Relaxed structures: CoNiCu2

A uniaxial stress strained CoNiCu2 along [001]. Positive strain is tensile. Indices refer to the conventional cell of the ordered crystal (Pmm2). On the hexagonal axes of the simpler crystal in which Co and Ni aren't told apart, [001] is of the type <10-10>. The atoms and the rest of the lattice relaxed, so that the only stress is the imposed one.

CoNiCu2 (Pmm2), +0.5% uniaxial strain along [001], spin-polarized, relaxed in PBE (GPAW):
{"group": "Pmm2", "cell": {"a": 2.487, "b": 4.222, "c": 4.384}, "sites": [["Co", "1a", 0, 0, 0.8309], ["Cu", "1b", 0, 0.5, 0.5014], ["Cu", "1d", 0.5, 0.5, 0.0024], ["Ni", "1c", 0.5, 0, 0.3321]]}

CoNiCu2 (Pmm2), +1% uniaxial strain along [001], spin-polarized, relaxed in PBE (GPAW):
{"group": "Pmm2", "cell": {"a": 2.483, "b": 4.217, "c": 4.406}, "sites": [["Co", "1a", 0, 0, 0.83], ["Cu", "1b", 0, 0.5, 0.5022], ["Cu", "1d", 0.5, 0.5, 0.0032], ["Ni", "1c", 0.5, 0, 0.3312]]}

CoNiCu2 (Pmm2), +1.5% uniaxial strain along [001], spin-polarized, relaxed in PBE (GPAW):
{"group": "Pmm2", "cell": {"a": 2.479, "b": 4.211, "c": 4.428}, "sites": [["Co", "1a", 0, 0, 0.8292], ["Cu", "1b", 0, 0.5, 0.5029], ["Cu", "1d", 0.5, 0.5, 0.0041], ["Ni", "1c", 0.5, 0, 0.3305]]}

CoNiCu2 (Pmm2), +1.5% uniaxial strain along [001], other dimensions held, spin-polarized, relaxed in PBE (GPAW):
{"group": "Pmm2", "cell": {"a": 2.491, "b": 4.227, "c": 4.428}, "sites": [["Co", "1a", 0, 0, 0.8299], ["Cu", "1b", 0, 0.5, 0.5022], ["Cu", "1d", 0.5, 0.5, 0.0033], ["Ni", "1c", 0.5, 0, 0.3312]]}
